Relaxed structures: WPdSi

Films of WPdSi with (001) faces were cut to different thicknesses. Each has the bulk's composition, and bare surfaces. Indices refer to the conventional cell of the ordered crystal (Pnma). The in-plane lattice was held at the bulk's, and all atoms relaxed.

The (001) surface of WPdSi (Pnma), 3.7 Å film, relaxed in PBE (GPAW):
6
Lattice="6.5194 0 0 0 3.6386 0 0 0 15.0744" pbc="T T F"
Si 4.648 2.729 6.423
W 0.146 0.91 6.702
Pd 2.315 2.729 6.998
Pd 4.204 0.91 8.076
W 6.374 2.729 8.373
Si 1.871 0.91 8.652

The (001) surface of WPdSi (Pnma), 7.5 Å film, relaxed in PBE (GPAW):
12
Lattice="6.5194 0 0 0 3.6386 0 0 0 18.8051" pbc="T T F"
Si 4.726 2.729 6.337
W 0.1 0.91 6.688
Pd 2.328 2.729 6.964
Pd 4.212 0.91 8.082
Si 1.846 0.91 8.507
W 6.346 2.729 8.542
Si 5.106 0.91 10.298
W 3.087 2.729 10.263
Pd 0.952 0.91 10.723
Pd 5.587 2.729 11.841
W 3.36 0.91 12.117
Si 1.466 2.729 12.468

The (001) surface of WPdSi (Pnma), 11.2 Å film, relaxed in PBE (GPAW):
18
Lattice="6.5194 0 0 0 3.6386 0 0 0 22.5358" pbc="T T F"
Si 4.69 2.729 6.321
W 0.079 0.91 6.692
Pd 2.294 2.729 6.967
Pd 4.195 0.91 8.058
Si 1.837 0.91 8.517
W 6.303 2.729 8.521
W 3.122 2.729 10.203
Si 5.026 0.91 10.276
Pd 0.94 0.91 10.721
Pd 5.579 2.729 11.815
W 3.397 0.91 12.332
Si 1.493 2.729 12.259
W 0.216 0.91 14.015
Si 4.682 2.729 14.018
Pd 2.324 2.729 14.478
Pd 4.225 0.91 15.568
W 6.44 2.729 15.844
Si 1.829 0.91 16.215

The (001) surface of WPdSi (Pnma), 14.9 Å film, relaxed in PBE (GPAW):
24
Lattice="6.5194 0 0 0 3.6386 0 0 0 26.2664" pbc="T T F"
Si 4.718 2.729 6.321
W 0.107 0.91 6.685
Pd 2.323 2.729 6.957
Pd 4.22 0.91 8.059
Si 1.86 0.91 8.522
W 6.35 2.729 8.513
W 3.104 2.729 10.212
Si 5.04 0.91 10.26
Pd 0.952 0.91 10.743
Pd 5.565 2.729 11.787
W 3.415 0.91 12.32
Si 1.463 2.729 12.277
W 0.155 0.91 13.947
Si 4.722 2.729 13.989
Pd 2.306 2.729 14.48
Pd 4.212 0.91 15.523
Si 1.781 0.91 16.006
W 6.364 2.729 16.055
Si 5.119 0.91 17.744
W 3.09 2.729 17.754
Pd 0.96 0.91 18.207
Pd 5.583 2.729 19.309
W 3.367 0.91 19.582
Si 1.459 2.729 19.946
